Crystal record: BaMgZn2 (R3m)

The starting structure is a calculated one from the Alexandria database (agm003172312).

How was it computed?
r2SCAN: meta-GGA DFT (our DFT code), gave the structure
HSE06: hybrid DFT (our DFT code), relaxed for itself
PBEsol: plane-wave DFT (our DFT code), relaxed for itself
PET-OMat-S: machine-learned potential, relaxed for itself

Computing times, on virtual CPUs of a shared AMD EPYC server
Method | k-points | One run
r2SCAN (our DFT code) | 10×10×10 | 71 s on 1 CPU
r2SCAN (GPAW) | 10×10×10 | not given
PBEsol (our DFT code) | 10×10×10 | 37 s on 1 CPU
TM (VASP) | 10×10×10 | not given
r2SCAN+SOC (our DFT code) | 10×10×10 | 2.3 min on 1 CPU
HSE06 (our DFT code) | 8×8×8 | 58 s on 6 CPUs
PET-OMat-S | n/a | under 1 s on 1 CPU
One run is the wall time to compute the 4-atom cell from scratch, at fixed geometry with those k-points, plus any analysis of its bands, orbitals and charges, which differs between methods.

HSE06 tends to make a metal's bands too wide and its moments too large, so a GGA is often nearer to measurement. The density of states is a broadened average over interpolated bands, and can be 20% or more from the value at the Fermi level itself. The k-mesh alone can make changes of about 3% in the density of states, so its trend here is hardly resolved.

What does the calculation predict?
Property | Method and value
Formation energy (eV/atom) | r2SCAN gives −0.154, HSE06 gives −0.131, PBEsol gives −0.125, PET-OMat-S gives −0.127
Volume per atom (Å³) | r2SCAN gives 27.47, HSE06 gives 28.38, PBEsol gives 26.43, PET-OMat-S gives 28.19
Bulk modulus (GPa) | PBEsol gives 32, PET-OMat-S gives 25
Density of states at E_F (states/eV per atom) | r2SCAN gives 0.70, HSE06 gives 0.55, PBEsol gives 0.75
Shear modulus (GPa) | PBEsol gives 16, PET-OMat-S gives 12
Debye temperature from elasticity (K) | PBEsol gives 209, PET-OMat-S gives 185
Highest phonon at Γ (cm⁻¹) | HSE06 gives 218, PBEsol gives 226, PET-OMat-S gives 220

It has no band gap in r2SCAN, and the states at the Fermi level are mainly Ba d and Zn p. It has none in HSE06 either.

What is known of its stability?
At 0 K, PBEsol finds no imaginary vibration at the zone centre.

Where are the atoms?
Trigonal, R3m (No. 160, hexagonal axes), with a = 4.501 Å, c = 18.783 Å
Mg 3a (0, 0, 0.1881)
Zn 3a (0, 0, 0.4713), 3a (0, 0, 0.8005)
Ba 3a (0, 0, 0.0006)